Crystal record: Ru2IrO6 (P-3m1)

The starting structure is that of RuO2 (Fm-3m), with 1/3 of the Ru replaced by Ir in one ordered arrangement.

Structure relaxed by r2SCAN in our DFT code. Also run on that structure: the hybrid HSE06 (our DFT code) and the hybrid HSEsol+SOC (our DFT code). Relaxed separately: PBEsol (our DFT code).

Computing times, on virtual CPUs of a shared AMD EPYC server
Method | k-points | One run
r2SCAN (our DFT code) | 12×12×4 | 33 s on 1 CPU
r2SCAN (VASP) | 12×12×4 | not given
PBEsol (our DFT code) | 12×12×4 | 17 s on 1 CPU
M11-L (VASP) | 12×12×4 | not given
r2SCAN (our DFT code, second run) | 12×12×4 | 31 s on 1 CPU
HSE06 (our DFT code) | 11×11×4 | 42 s on 6 CPUs
HSEsol+SOC (our DFT code) | 11×11×4 | 2.4 min on 16 CPUs
PBEsol+DMFT (w2dynamics) | 16×16×6 | not given
One run is the wall time to compute the 9-atom cell from scratch, at fixed geometry with those k-points, plus any analysis of its bands, orbitals and charges, which differs between methods. DMFT's k-points and times are for primitive cells, which can have fewer atoms, and one run covers its bands and all the iterations of its loop.

HSE06 tends to make a metal's bands too wide and its moments too large, so a GGA is often nearer to measurement. HSEsol+SOC tends to make a metal's bands too wide and its moments too large, so a GGA is often nearer to measurement. HSEsol is HSE06's screened hybrid on PBEsol in place of PBE. The density of states is a broadened average over interpolated bands, and can be 20% or more from the value at the Fermi level itself.

data_Ru2IrO6
_symmetry_space_group_name_H-M 'P-3m1'
_symmetry_Int_Tables_number 164
_cell_length_a 3.445
_cell_length_b 3.445
_cell_length_c 8.261
_cell_angle_alpha 90
_cell_angle_beta 90
_cell_angle_gamma 120
loop_
_atom_site_label
_atom_site_fract_x
_atom_site_fract_y
_atom_site_fract_z
O1 0.6667 0.3333 0.0844
O2 0.3333 0.6667 0.4194
O3 0 0 0.2509
Ru1 0.3333 0.6667 0.1659
Ir1 0 0 0.5

Property | Method and value
Formation energy (eV/atom) | r2SCAN gives −0.844, PBEsol gives −0.779
Volume per atom (Å³) | r2SCAN gives 9.44, PBEsol gives 9.31
Bulk modulus (GPa) | PBEsol gives 318
Density of states at E_F (states/eV per atom) | r2SCAN gives 0.34, HSE06 gives 0.23, PBEsol gives 0.36, HSEsol+SOC gives 0.24
Shear modulus (GPa) | PBEsol gives 89
Debye temperature from elasticity (K) | PBEsol gives 484
Highest phonon at Γ (cm⁻¹) | PBEsol gives 599

It has no band gap in r2SCAN, and the states at the Fermi level are mainly Ru d and Ir d. It has none in HSE06 or HSEsol+SOC either. The machine-learned potential MACE-MPA-0 disagrees on the shear modulus, giving 119 GPa. Dynamical mean-field theory (PBEsol+DMFT in w2dynamics; U = 4.8 eV and J = 0.62 eV on Ru d; a static U of 8 eV on O p) describes the paramagnet at 600 K. Such results depend on U and J, and some true Mott insulators stay metals. The paramagnet is a Fermi liquid. It has a mass enhancement of 1.1 and no large unscreened d moment.

At 0 K, PBEsol finds no imaginary vibration at the zone centre.